Relaxed structures: Hf2SnSiO8

In Hf2SnSiO8, every Sn atom was replaced by Ti, Ge or Zr. Each began in the structure of Hf2SnSiO8, and the atoms and the lattice relaxed within its symmetry.

Hf2SnSiO8 (I-4m2), relaxed in PBEsol (GPAW):
{"group": "I-4m2", "cell": {"a": 6.711, "c": 6.367}, "sites": [["Hf", "2a", 0, 0, 0], ["Hf", "2c", 0, 0.5, 0.25], ["O", "8i", 0, 0.1939, 0.2802], ["O", "8i", 0, 0.3184, 0.9268], ["Si", "2d", 0, 0.5, 0.75], ["Sn", "2b", 0, 0, 0.5]]}

Hf2SnSiO8 (I-4m2), relaxed in PBE (SIESTA):
{"group": "I-4m2", "cell": {"a": 6.765, "c": 6.471}, "sites": [["Hf", "2a", 0, 0, 0], ["Hf", "2c", 0, 0.5, 0.25], ["O", "8i", 0, 0.1948, 0.277], ["O", "8i", 0, 0.3185, 0.9254], ["Si", "2d", 0, 0.5, 0.75], ["Sn", "2b", 0, 0, 0.5]]}

Hf2TiSiO8 (I-4m2), relaxed in PBEsol (GPAW):
{"group": "I-4m2", "cell": {"a": 6.687, "c": 6.162}, "sites": [["Hf", "2a", 0, 0, 0], ["Hf", "2c", 0, 0.5, 0.25], ["O", "8i", 0, 0.1925, 0.2983], ["O", "8i", 0, 0.3162, 0.9287], ["Si", "2d", 0, 0.5, 0.75], ["Ti", "2b", 0, 0, 0.5]]}

Hf2GeSiO8 (I-4m2), relaxed in PBEsol (GPAW):
{"group": "I-4m2", "cell": {"a": 6.654, "c": 6.124}, "sites": [["Ge", "2b", 0, 0, 0.5], ["Hf", "2a", 0, 0, 0], ["Hf", "2c", 0, 0.5, 0.25], ["O", "8i", 0, 0.189, 0.3004], ["O", "8i", 0, 0.3168, 0.9313], ["Si", "2d", 0, 0.5, 0.75]]}

Hf2ZrSiO8 (I-4m2), unstable to distortion according to a learned potential, relaxed in PBEsol (GPAW):
{"group": "I-4m2", "cell": {"a": 6.723, "c": 6.382}, "sites": [["Hf", "2a", 0, 0, 0], ["Hf", "2c", 0, 0.5, 0.25], ["O", "8i", 0, 0.1959, 0.282], ["O", "8i", 0, 0.3171, 0.9238], ["Si", "2d", 0, 0.5, 0.75], ["Zr", "2b", 0, 0, 0.5]]}

Hf2ZrSiO8 (I-4m2), unstable to distortion according to a learned potential, relaxed in PBE (SIESTA):
{"group": "I-4m2", "cell": {"a": 6.762, "c": 6.473}, "sites": [["Hf", "2a", 0, 0, 0], ["Hf", "2c", 0, 0.5, 0.25], ["O", "8i", 0, 0.1967, 0.2814], ["O", "8i", 0, 0.3169, 0.9224], ["Si", "2d", 0, 0.5, 0.75], ["Zr", "2b", 0, 0, 0.5]]}

Hf2GeSiO8 (I-4m2), held on the lattice of Hf2SnSiO8, relaxed in PBEsol (GPAW):
{"group": "I-4m2", "cell": {"a": 6.711, "c": 6.367}, "sites": [["Ge", "2b", 0, 0, 0.5], ["Hf", "2a", 0, 0, 0], ["Hf", "2c", 0, 0.5, 0.25], ["O", "8i", 0, 0.188, 0.3017], ["O", "8i", 0, 0.3175, 0.9298], ["Si", "2d", 0, 0.5, 0.75]]}
